Relaxed structures: CeSn

Films of CeSn with (10-10) faces were cut to different thicknesses. Each has the bulk's composition, and bare surfaces. The in-plane lattice was held at the bulk's, and all atoms relaxed.

CeSn (P63/mmc), relaxed in r2SCAN:
{"group": "P6_3/mmc", "cell": {"a": 4.412, "c": 7.899}, "sites": [["Ce", "2a", 0, 0, 0], ["Sn", "2c", "1/3", "2/3", 0.25]]}

The (10-10) surface of CeSn (P63/mmc), 3.8 Å film, relaxed in r2SCAN:
4
Lattice="4.4119 0 0 0 7.8992 0 0 0 15.512" pbc="T T F"
Sn 0 1.975 7.02
Ce 2.206 0 7.756
Ce 2.206 3.95 7.756
Sn 0 5.924 8.492

The (10-10) surface of CeSn (P63/mmc), 3.8 Å film, relaxed in PBEsol:
4
Lattice="4.3527 0 0 0 7.712 0 0 0 15.512" pbc="T T F"
Sn 0 1.928 6.887
Ce 2.176 0 7.756
Ce 2.176 3.856 7.756
Sn 0 5.784 8.625

The (10-10) surface of CeSn (P63/mmc), 7.5 Å film, relaxed in r2SCAN:
8
Lattice="4.4119 0 0 0 7.8992 0 0 0 19.2799" pbc="T T F"
Sn 0 1.975 6.824
Ce 2.206 0.117 7.936
Ce 2.206 3.832 7.936
Sn 0 5.924 8.643
Sn 2.206 1.975 10.637
Ce 0 4.067 11.344
Ce 0 7.782 11.344
Sn 2.206 5.924 12.456

The (10-10) surface of CeSn (P63/mmc), 7.5 Å film, relaxed in PBEsol:
8
Lattice="4.3527 0 0 0 7.712 0 0 0 19.2799" pbc="T T F"
Sn 0 1.928 6.703
Ce 2.176 0.323 8.14
Ce 2.176 3.533 8.14
Sn 0 5.784 8.321
Sn 2.176 1.928 10.958
Ce 0 4.179 11.14
Ce 0 7.389 11.14
Sn 2.176 5.784 12.577

The (10-10) surface of CeSn (P63/mmc), 11.3 Å film, relaxed in r2SCAN:
12
Lattice="4.4119 0 0 0 7.8992 0 0 0 23.0478" pbc="T T F"
Ce 2.206 4.086 7.912
Ce 2.206 7.763 7.912
Sn 0 1.975 8.273
Sn 0 5.924 8.974
Sn 2.206 1.975 10.398
Ce 0 0 11.524
Ce 0 3.95 11.524
Sn 2.206 5.924 12.65
Sn 0 1.975 14.074
Sn 0 5.924 14.774
Ce 2.206 0.136 15.136
Ce 2.206 3.813 15.136

The (10-10) surface of CeSn (P63/mmc), 11.3 Å film, relaxed in PBEsol:
12
Lattice="4.3527 0 0 0 7.712 0 0 0 23.0478" pbc="T T F"
Ce 2.176 4.038 7.864
Ce 2.176 7.531 7.864
Sn 0 1.928 8.354
Sn 0 5.784 9.059
Sn 2.176 1.928 10.374
Ce 0 0 11.524
Ce 0 3.856 11.524
Sn 2.176 5.784 12.674
Sn 0 1.928 13.989
Sn 0 5.784 14.694
Ce 2.176 0.182 15.184
Ce 2.176 3.674 15.184

The (10-10) surface of CeSn (P63/mmc), 15.1 Å film, relaxed in r2SCAN:
16
Lattice="4.4119 0 0 0 7.8992 0 0 0 26.8158" pbc="T T F"
Sn 0 1.975 7.237
Ce 2.206 0.178 8.415
Ce 2.206 3.771 8.415
Sn 0 5.924 8.696
Sn 2.206 1.975 11.258
Ce 0 4.557 11.595
Ce 0 7.292 11.595
Sn 0 1.975 13.402
Sn 2.206 5.924 13.414
Ce 2.206 0.607 15.22
Ce 2.206 3.343 15.22
Sn 0 5.924 15.558
Sn 2.206 1.975 18.12
Ce 0 4.128 18.401
Ce 0 7.721 18.401
Sn 2.206 5.924 19.579

The (10-10) surface of CeSn (P63/mmc), 15.1 Å film, relaxed in PBEsol:
16
Lattice="4.3527 0 0 0 7.712 0 0 0 26.8158" pbc="T T F"
Sn 0 1.928 7.11
Ce 2.176 0.381 8.636
Ce 2.176 3.475 8.636
Sn 0 5.784 8.62
Sn 2.176 1.928 11.435
Ce 0 4.405 11.532
Ce 0 7.163 11.532
Sn 2.176 5.784 13.288
Sn 0 1.928 13.527
Ce 2.176 0.549 15.284
Ce 2.176 3.307 15.284
Sn 0 5.784 15.38
Sn 2.176 1.928 18.196
Ce 0 4.237 18.179
Ce 0 7.331 18.179
Sn 2.176 5.784 19.706
